Relaxed structures: Fe

The amount of Mn in Fe was varied, by putting it in place of one Fe atom in cells of 32, 16 and 8 atoms. In each cell the atoms and the lattice relaxed.

Mn substituting for Fe in Fe (Im-3m), 3.12% Mn, spin-polarized, relaxed in PBEsol (VASP):
{"group": "Fm-3m", "cell": {"a": 11.144}, "sites": [["Fe", "4b", 0, 0, 0.5], ["Fe", "8c", 0.25, 0.25, 0.25], ["Fe", "24d", 0, 0.25, 0.25], ["Fe", "24e", 0, 0, 0.2497], ["Fe", "32f", 0.1245, 0.1245, 0.1245], ["Fe", "32f", 0.1247, 0.1247, 0.3753], ["Mn", "4a", 0, 0, 0]]}

Mn substituting for Fe in Fe (Im-3m), 6.25% Mn, spin-polarized, relaxed in PBEsol (VASP):
{"group": "Pm-3m", "cell": {"a": 5.57}, "sites": [["Fe", "1b", 0.5, 0.5, 0.5], ["Fe", "3c", 0, 0.5, 0.5], ["Fe", "3d", 0, 0, 0.5], ["Fe", "8g", 0.249, 0.249, 0.249], ["Mn", "1a", 0, 0, 0]]}

Mn substituting for Fe in Fe (Im-3m), 12.5% Mn, spin-polarized, relaxed in PBEsol (VASP):
{"group": "Im-3m", "cell": {"a": 5.567}, "sites": [["Fe", "6b", 0, 0, 0.5], ["Fe", "8c", 0.25, 0.25, 0.25], ["Mn", "2a", 0, 0, 0]]}
